Relaxed structures: TiPt4S3Se7

In TiPt4S3Se7, one S atom in 9 (site 1 of 3) was replaced by P, As or I. All runs used one cell of 45 atoms, in which the atoms and the lattice relaxed.

TiPt4S3Se7 (P3m1), relaxed in HSE06+D3(BJ):
{"group": "P3m1", "cell": {"a": 3.623, "c": 25.124}, "sites": [["Pt", "1a", 0, 0, 0.197], ["Pt", "1a", 0, 0, 0.3968], ["Pt", "1a", 0, 0, 0.8102], ["Pt", "1a", 0, 0, 0.9981], ["S", "1b", "1/3", "2/3", 0.4438], ["S", "1b", "1/3", "2/3", 0.6546], ["S", "1b", "1/3", "2/3", 0.8566], ["Se", "1b", "1/3", "2/3", 0.0505], ["Se", "1b", "1/3", "2/3", 0.2494], ["Se", "1c", "2/3", "1/3", 0.1446], ["Se", "1c", "2/3", "1/3", 0.3454], ["Se", "1c", "2/3", "1/3", 0.5448], ["Se", "1c", "2/3", "1/3", 0.7581], ["Se", "1c", "2/3", "1/3", 0.9458], ["Ti", "1a", 0, 0, 0.6042]]}

P substituting for S (site 1 of 3) in TiPt4S3Se7 (P3m1), 1 in 9, relaxed in r2SCAN+D3(BJ):
{"group": "P31m", "cell": {"a": 6.319, "c": 26.765}, "sites": [["P", "1a", 0, 0, 0.8534], ["Pt", "3c", 0, 0.6666, 0.991], ["Pt", "3c", 0, 0.6667, 0.4017], ["Pt", "3c", 0, 0.6667, 0.1954], ["Pt", "3c", 0, 0.667, 0.8123], ["S", "1a", 0, 0, 0.4465], ["S", "1a", 0, 0, 0.6533], ["S", "2b", "1/3", "2/3", 0.4465], ["S", "2b", "1/3", "2/3", 0.6542], ["S", "2b", "1/3", "2/3", 0.8557], ["Se", "1a", 0, 0, 0.0413], ["Se", "1a", 0, 0, 0.2456], ["Se", "2b", "1/3", "2/3", 0.0412], ["Se", "2b", "1/3", "2/3", 0.2456], ["Se", "3c", 0, 0.323, 0.7614], ["Se", "3c", 0, 0.3295, 0.9412], ["Se", "3c", 0, 0.3332, 0.1454], ["Se", "3c", 0, 0.3333, 0.3525], ["Se", "3c", 0, 0.3338, 0.5502], ["Ti", "3c", 0, 0.6672, 0.6068]]}

P substituting for S (site 1 of 3) in TiPt4S3Se7 (P3m1), 1 in 9, relaxed in rVV10:
{"group": "P31m", "cell": {"a": 6.46, "c": 26.554}, "sites": [["P", "1a", 0, 0, 0.852], ["Pt", "3c", 0, 0.6667, 0.4009], ["Pt", "3c", 0, 0.6667, 0.1974], ["Pt", "3c", 0, 0.6667, 0.9946], ["Pt", "3c", 0, 0.6676, 0.8099], ["S", "1a", 0, 0, 0.4467], ["S", "1a", 0, 0, 0.6514], ["S", "2b", "1/3", "2/3", 0.4467], ["S", "2b", "1/3", "2/3", 0.6525], ["S", "2b", "1/3", "2/3", 0.8546], ["Se", "1a", 0, 0, 0.0463], ["Se", "1a", 0, 0, 0.249], ["Se", "2b", "1/3", "2/3", 0.046], ["Se", "2b", "1/3", "2/3", 0.249], ["Se", "3c", 0, 0.3234, 0.7578], ["Se", "3c", 0, 0.33, 0.9431], ["Se", "3c", 0, 0.3331, 0.146], ["Se", "3c", 0, 0.3333, 0.3504], ["Se", "3c", 0, 0.3339, 0.5471], ["Ti", "3c", 0, 0.667, 0.6051]]}

P substituting for S (site 1 of 3) in TiPt4S3Se7 (P3m1), 1 in 9, relaxed in HSE06+D3(BJ):
{"group": "P31m", "cell": {"a": 6.28, "c": 24.958}, "sites": [["P", "1a", 0, 0, 0.8588], ["Pt", "3c", 0, 0.6661, 0.8145], ["Pt", "3c", 0, 0.6665, 0.9968], ["Pt", "3c", 0, 0.6667, 0.396], ["Pt", "3c", 0, 0.6667, 0.1956], ["S", "1a", 0, 0, 0.4432], ["S", "1a", 0, 0, 0.654], ["S", "2b", "1/3", "2/3", 0.4432], ["S", "2b", "1/3", "2/3", 0.6551], ["S", "2b", "1/3", "2/3", 0.8605], ["Se", "1a", 0, 0, 0.0495], ["Se", "1a", 0, 0, 0.2482], ["Se", "2b", "1/3", "2/3", 0.0492], ["Se", "2b", "1/3", "2/3", 0.2482], ["Se", "3c", 0, 0.3228, 0.7613], ["Se", "3c", 0, 0.3285, 0.9439], ["Se", "3c", 0, 0.3331, 0.1429], ["Se", "3c", 0, 0.3333, 0.3443], ["Se", "3c", 0, 0.3339, 0.5447], ["Ti", "3c", 0, 0.6672, 0.6047]]}

As substituting for S (site 1 of 3) in TiPt4S3Se7 (P3m1), 1 in 9, relaxed in r2SCAN+D3(BJ):
{"group": "P31m", "cell": {"a": 6.33, "c": 26.771}, "sites": [["As", "1a", 0, 0, 0.8569], ["Pt", "3c", 0, 0.662, 0.8108], ["Pt", "3c", 0, 0.6667, 0.4013], ["Pt", "3c", 0, 0.6667, 0.1961], ["Pt", "3c", 0, 0.6671, 0.9925], ["S", "1a", 0, 0, 0.446], ["S", "1a", 0, 0, 0.6521], ["S", "2b", "1/3", "2/3", 0.446], ["S", "2b", "1/3", "2/3", 0.6531], ["S", "2b", "1/3", "2/3", 0.8544], ["Se", "1a", 0, 0, 0.0429], ["Se", "1a", 0, 0, 0.2461], ["Se", "2b", "1/3", "2/3", 0.0424], ["Se", "2b", "1/3", "2/3", 0.246], ["Se", "3c", 0, 0.3196, 0.7603], ["Se", "3c", 0, 0.3303, 0.9428], ["Se", "3c", 0, 0.3332, 0.1462], ["Se", "3c", 0, 0.3333, 0.3523], ["Se", "3c", 0, 0.3338, 0.5493], ["Ti", "3c", 0, 0.667, 0.6059]]}

As substituting for S (site 1 of 3) in TiPt4S3Se7 (P3m1), 1 in 9, relaxed in rVV10:
{"group": "P31m", "cell": {"a": 6.472, "c": 26.566}, "sites": [["As", "1a", 0, 0, 0.8561], ["Pt", "3c", 0, 0.6621, 0.8084], ["Pt", "3c", 0, 0.6667, 0.4006], ["Pt", "3c", 0, 0.6668, 0.1981], ["Pt", "3c", 0, 0.6673, 0.996], ["S", "1a", 0, 0, 0.4463], ["S", "1a", 0, 0, 0.6502], ["S", "2b", "1/3", "2/3", 0.4463], ["S", "2b", "1/3", "2/3", 0.6513], ["S", "2b", "1/3", "2/3", 0.8532], ["Se", "1a", 0, 0, 0.0477], ["Se", "1a", 0, 0, 0.2494], ["Se", "2b", "1/3", "2/3", 0.0471], ["Se", "2b", "1/3", "2/3", 0.2494], ["Se", "3c", 0, 0.3195, 0.7567], ["Se", "3c", 0, 0.3307, 0.9446], ["Se", "3c", 0, 0.3331, 0.1467], ["Se", "3c", 0, 0.3333, 0.3503], ["Se", "3c", 0, 0.3339, 0.5463], ["Ti", "3c", 0, 0.6667, 0.6042]]}

As substituting for S (site 1 of 3) in TiPt4S3Se7 (P3m1), 1 in 9, relaxed in HSE06+D3(BJ):
{"group": "P31m", "cell": {"a": 6.291, "c": 24.991}, "sites": [["As", "1a", 0, 0, 0.8615], ["Pt", "3c", 0, 0.661, 0.8128], ["Pt", "3c", 0, 0.6667, 0.3957], ["Pt", "3c", 0, 0.6668, 0.1964], ["Pt", "3c", 0, 0.6671, 0.9982], ["S", "1a", 0, 0, 0.4428], ["S", "1a", 0, 0, 0.6526], ["S", "2b", "1/3", "2/3", 0.4428], ["S", "2b", "1/3", "2/3", 0.6539], ["S", "2b", "1/3", "2/3", 0.8591], ["Se", "1a", 0, 0, 0.051], ["Se", "1a", 0, 0, 0.2489], ["Se", "2b", "1/3", "2/3", 0.0503], ["Se", "2b", "1/3", "2/3", 0.2488], ["Se", "3c", 0, 0.3194, 0.7599], ["Se", "3c", 0, 0.33, 0.9456], ["Se", "3c", 0, 0.3331, 0.1439], ["Se", "3c", 0, 0.3333, 0.3443], ["Se", "3c", 0, 0.334, 0.5438], ["Ti", "3c", 0, 0.667, 0.6037]]}

I substituting for S (site 1 of 3) in TiPt4S3Se7 (P3m1), 1 in 9, relaxed in r2SCAN+D3(BJ):
{"group": "P31m", "cell": {"a": 6.316, "c": 27.925}, "sites": [["I", "1a", 0, 0, 0.8547], ["Pt", "3c", 0, 0.6585, 0.7922], ["Pt", "3c", 0, 0.6667, 0.4023], ["Pt", "3c", 0, 0.6667, 0.2044], ["Pt", "3c", 0, 0.6672, 0.0061], ["S", "1a", 0, 0, 0.4453], ["S", "1a", 0, 0, 0.6448], ["S", "2b", "1/3", "2/3", 0.4453], ["S", "2b", "1/3", "2/3", 0.6444], ["S", "2b", "1/3", "2/3", 0.835], ["Se", "1a", 0, 0, 0.0543], ["Se", "1a", 0, 0, 0.2525], ["Se", "2b", "1/3", "2/3", 0.054], ["Se", "2b", "1/3", "2/3", 0.2525], ["Se", "3c", 0, 0.325, 0.7444], ["Se", "3c", 0, 0.3333, 0.5447], ["Se", "3c", 0, 0.3333, 0.3551], ["Se", "3c", 0, 0.3334, 0.1564], ["Se", "3c", 0, 0.3354, 0.9578], ["Ti", "3c", 0, 0.6663, 0.5986]]}

I substituting for S (site 1 of 3) in TiPt4S3Se7 (P3m1), 1 in 9, relaxed in rVV10:
{"group": "P31m", "cell": {"a": 6.463, "c": 27.407}, "sites": [["I", "1a", 0, 0, 0.8579], ["Pt", "3c", 0, 0.6579, 0.7935], ["Pt", "3c", 0, 0.6667, 0.4012], ["Pt", "3c", 0, 0.6667, 0.204], ["Pt", "3c", 0, 0.6676, 0.0065], ["S", "1a", 0, 0, 0.4456], ["S", "1a", 0, 0, 0.646], ["S", "2b", "1/3", "2/3", 0.4456], ["S", "2b", "1/3", "2/3", 0.6453], ["S", "2b", "1/3", "2/3", 0.8378], ["Se", "1a", 0, 0, 0.0566], ["Se", "1a", 0, 0, 0.254], ["Se", "2b", "1/3", "2/3", 0.056], ["Se", "2b", "1/3", "2/3", 0.2539], ["Se", "3c", 0, 0.3251, 0.744], ["Se", "3c", 0, 0.3329, 0.5434], ["Se", "3c", 0, 0.3333, 0.3523], ["Se", "3c", 0, 0.3334, 0.1541], ["Se", "3c", 0, 0.3365, 0.9563], ["Ti", "3c", 0, 0.665, 0.5989]]}

I substituting for S (site 1 of 3) in TiPt4S3Se7 (P3m1), 1 in 9, relaxed in HSE06+D3(BJ):
{"group": "P31m", "cell": {"a": 6.282, "c": 25.82}, "sites": [["I", "1a", 0, 0, 0.8608], ["Pt", "3c", 0, 0.658, 0.7972], ["Pt", "3c", 0, 0.6666, 0.397], ["Pt", "3c", 0, 0.6667, 0.2029], ["Pt", "3c", 0, 0.6679, 0.0088], ["S", "1a", 0, 0, 0.4427], ["S", "1a", 0, 0, 0.6482], ["S", "2b", "1/3", "2/3", 0.4427], ["S", "2b", "1/3", "2/3", 0.6475], ["S", "2b", "1/3", "2/3", 0.8429], ["Se", "1a", 0, 0, 0.0601], ["Se", "1a", 0, 0, 0.2539], ["Se", "2b", "1/3", "2/3", 0.0593], ["Se", "2b", "1/3", "2/3", 0.2538], ["Se", "3c", 0, 0.3254, 0.7461], ["Se", "3c", 0, 0.3333, 0.3471], ["Se", "3c", 0, 0.3335, 0.1519], ["Se", "3c", 0, 0.3336, 0.5408], ["Se", "3c", 0, 0.3373, 0.9573], ["Ti", "3c", 0, 0.6666, 0.5982]]}
